Relaxed structures: MgS

Hydrostatic pressure was applied to MgS. The atoms and the lattice relaxed at each pressure.

MgS (Fm-3m), relaxed in PBEsol+D3(BJ)-ATM (our DFT code):
{"group": "Fm-3m", "cell": {"a": 5.128}, "sites": [["Mg", "4a", 0, 0, 0], ["S", "4b", 0, 0, 0.5]]}

MgS (Fm-3m), relaxed in r2SCAN+D3(BJ)-ATM (our DFT code):
{"group": "Fm-3m", "cell": {"a": 5.178}, "sites": [["Mg", "4a", 0, 0, 0], ["S", "4b", 0, 0, 0.5]]}

MgS (Fm-3m), relaxed in PBEsol (SIESTA):
{"group": "Fm-3m", "cell": {"a": 5.216}, "sites": [["Mg", "4a", 0, 0, 0], ["S", "4b", 0, 0, 0.5]]}

MgS (Fm-3m), at 2.5 GPa, relaxed in PBE (VASP):
{"group": "Fm-3m", "cell": {"a": 5.169}, "sites": [["Mg", "4a", 0, 0, 0], ["S", "4b", 0, 0, 0.5]]}

MgS (Fm-3m), at 2.5 GPa, relaxed in PBEsol+D3(BJ)-ATM (our DFT code):
{"group": "Fm-3m", "cell": {"a": 5.08}, "sites": [["Mg", "4a", 0, 0, 0], ["S", "4b", 0, 0, 0.5]]}

MgS (Fm-3m), at 2.5 GPa, relaxed in r2SCAN+D3(BJ)-ATM (our DFT code):
{"group": "Fm-3m", "cell": {"a": 5.129}, "sites": [["Mg", "4a", 0, 0, 0], ["S", "4b", 0, 0, 0.5]]}

MgS (Fm-3m), at 2.5 GPa, relaxed in PBEsol (SIESTA):
{"group": "Fm-3m", "cell": {"a": 5.162}, "sites": [["Mg", "4a", 0, 0, 0], ["S", "4b", 0, 0, 0.5]]}

MgS (Fm-3m), at 5 GPa, relaxed in PBE (VASP):
{"group": "Fm-3m", "cell": {"a": 5.121}, "sites": [["Mg", "4a", 0, 0, 0], ["S", "4b", 0, 0, 0.5]]}

MgS (Fm-3m), at 5 GPa, relaxed in PBEsol+D3(BJ)-ATM (our DFT code):
{"group": "Fm-3m", "cell": {"a": 5.037}, "sites": [["Mg", "4a", 0, 0, 0], ["S", "4b", 0, 0, 0.5]]}

MgS (Fm-3m), at 5 GPa, relaxed in r2SCAN+D3(BJ)-ATM (our DFT code):
{"group": "Fm-3m", "cell": {"a": 5.085}, "sites": [["Mg", "4a", 0, 0, 0], ["S", "4b", 0, 0, 0.5]]}

MgS (Fm-3m), at 5 GPa, relaxed in PBEsol (SIESTA):
{"group": "Fm-3m", "cell": {"a": 5.115}, "sites": [["Mg", "4a", 0, 0, 0], ["S", "4b", 0, 0, 0.5]]}

MgS (Fm-3m), at 10 GPa, relaxed in PBE (VASP):
{"group": "Fm-3m", "cell": {"a": 5.04}, "sites": [["Mg", "4a", 0, 0, 0], ["S", "4b", 0, 0, 0.5]]}

MgS (Fm-3m), at 10 GPa, relaxed in PBEsol+D3(BJ)-ATM (our DFT code):
{"group": "Fm-3m", "cell": {"a": 4.963}, "sites": [["Mg", "4a", 0, 0, 0], ["S", "4b", 0, 0, 0.5]]}

MgS (Fm-3m), at 10 GPa, relaxed in r2SCAN+D3(BJ)-ATM (our DFT code):
{"group": "Fm-3m", "cell": {"a": 5.009}, "sites": [["Mg", "4a", 0, 0, 0], ["S", "4b", 0, 0, 0.5]]}

MgS (Fm-3m), at 10 GPa, relaxed in PBEsol (SIESTA):
{"group": "Fm-3m", "cell": {"a": 5.034}, "sites": [["Mg", "4a", 0, 0, 0], ["S", "4b", 0, 0, 0.5]]}
